Relaxed structures: Sc2BiSbSe4Te2

Sheets with different numbers of (001) layers were taken from layered Sc2BiSbSe4Te2, stacked as in the bulk. Indices refer to the conventional cell of the ordered crystal (P1). On the hexagonal axes of the simpler crystal in which Bi and Sb aren't told apart, (001) is of the type {0001}. Each sheet stands free in vacuum, and its atoms and in-plane lattice relaxed.

A sheet of Sc2BiSbSe4Te2 (Cm), 1 layer, relaxed in PBE+D3(BJ) (GPAW):
10
Lattice="4.024 0.0018 0 -0.0031 6.9684 0 0 0 19.8638" pbc="T T F"
Se 4.023 2.316 6.586
Se 2.009 5.813 6.57
Sc 2.011 1.156 7.829
Sc 4.022 4.649 7.807
Se 2.01 3.509 9.497
Se 4.021 6.946 9.523
Bi 4.023 2.32 11.441
Sb 2.009 5.819 11.502
Te 2.011 1.125 13.312
Te 4.022 4.687 13.291

A sheet of Sc2BiSbSe4Te2 (Cm), 2 layers, relaxed in PBE+D3(BJ) (GPAW):
20
Lattice="4.0228 0.0017 0 -0.0032 6.9606 0 0 0 29.4624" pbc="T T F"
Se 4.011 2.308 6.529
Se 1.998 5.802 6.512
Sc 2 1.151 7.775
Sc 4.01 4.64 7.751
Se 1.999 3.501 9.438
Se 4.008 6.932 9.466
Bi 4.011 2.314 11.386
Sb 1.998 5.807 11.451
Te 4.01 4.675 13.236
Te 2 1.123 13.255
Se 4.009 0.006 16.23
Se 1.996 3.473 16.229
Sc 4.008 2.318 17.493
Sc 1.995 5.801 17.474
Se 4.007 4.663 19.143
Se 1.997 1.139 19.166
Bi 1.996 3.473 21.096
Sb 4.009 0.012 21.16
Te 1.995 5.84 22.943
Te 4.008 2.286 22.967
